Relaxed structures: SrInSn

In SrInSn, every Sn atom was replaced by Ga, Ge or Pb. Each began in the structure of SrInSn, and the atoms and the lattice relaxed within its symmetry.

SrInGe (Pnma), held on the lattice of SrInSn, relaxed in PBEsol (GPAW):
{"group": "Pnma", "cell": {"a": 7.779, "b": 4.78, "c": 9.497}, "sites": [["Ge", "4c", 0.2228, 0.75, 0.9018], ["In", "4c", 0.1497, 0.25, 0.0718], ["Sr", "4c", 0.0136, 0.25, 0.6834]]}
